Orthorhombic Pb2Sn2Se2TeS from first principles

Pb2Sn2Se2TeS was modelled from PbSnSeTe (Pmm2; itself made from PbSnTe2 by substitution) by replacing 50% of the Te by S in an ordered pattern.

Structure relaxed by r2SCAN in our DFT code. Relaxed separately: PBEsol (our DFT code), the machine-learned potential PET-OMat-S and SCAN (VASP).

Computing times, on virtual CPUs of a shared AMD EPYC server
Method | k-points | One run
r2SCAN (our DFT code) | 6×4×3 | 87 s on 1 CPU
r2SCAN (VASP) | 6×4×3 | not given
PBEsol (our DFT code) | 6×4×3 | 46 s on 1 CPU
SCAN (VASP) | 6×4×3 | not given
HISS (our DFT code) | 4×3×2 | 2.7 min on 1 CPU
HSE06 (PySCF) | 3×2×2 | not given
PET-OMat-S | n/a | under 1 s on 1 CPU
One run is the wall time to compute the 8-atom cell from scratch, at fixed geometry with those k-points, plus any analysis of its bands, orbitals and charges, which differs between methods. Semilocal runs correct the energies, forces and stresses of HISS (our DFT code) for a coarse k-mesh, and a single run's time leaves them out.

A machine-learned potential finds that this structure, once disturbed, distorts and gains at least 14 meV per atom. The formation energy's elemental references include the S8 molecule.

data_Pb2Sn2Se2TeS
_symmetry_space_group_name_H-M 'Pmm2'
_symmetry_Int_Tables_number 25
_cell_length_a 4.322
_cell_length_b 6.184
_cell_length_c 8.787
_cell_angle_alpha 90
_cell_angle_beta 90
_cell_angle_gamma 90
loop_
_atom_site_label
_atom_site_fract_x
_atom_site_fract_y
_atom_site_fract_z
Se1 0 0.5 0.9789
Se2 0.5 0 0.2427
Sn1 0.5 0.5 0.7665
Sn2 0.5 0.5 0.243
S1 0.5 0 0.7465
Te1 0 0.5 0.4816
Pb1 0 0 0.0104
Pb2 0 0 0.5303

Formation energy (eV/atom): r2SCAN gives −0.478, PBEsol gives −0.431, PET-OMat-S gives −0.435, SCAN gives −0.404
Volume per atom (Å³): r2SCAN gives 29.35, PBEsol gives 27.91, PET-OMat-S gives 29.82, SCAN gives 29.34

It has no band gap in r2SCAN. VdW-DF2 in the program VASP disagrees on the volume per atom, giving 33.65 Å³.

The polar vibrations of monochalcogenides of Ge, Sn or Pb are sensitive to the pseudopotential, the basis and, with a narrow gap or none, the k-mesh. Under one functional, two programs can differ on them by tens of cm⁻¹, and even on whether the cell is stable, so a difference between methods needn't come from the functional. At 0 K, r2SCAN finds it unstable, with imaginary vibration at the zone centre (down to 130i cm⁻¹).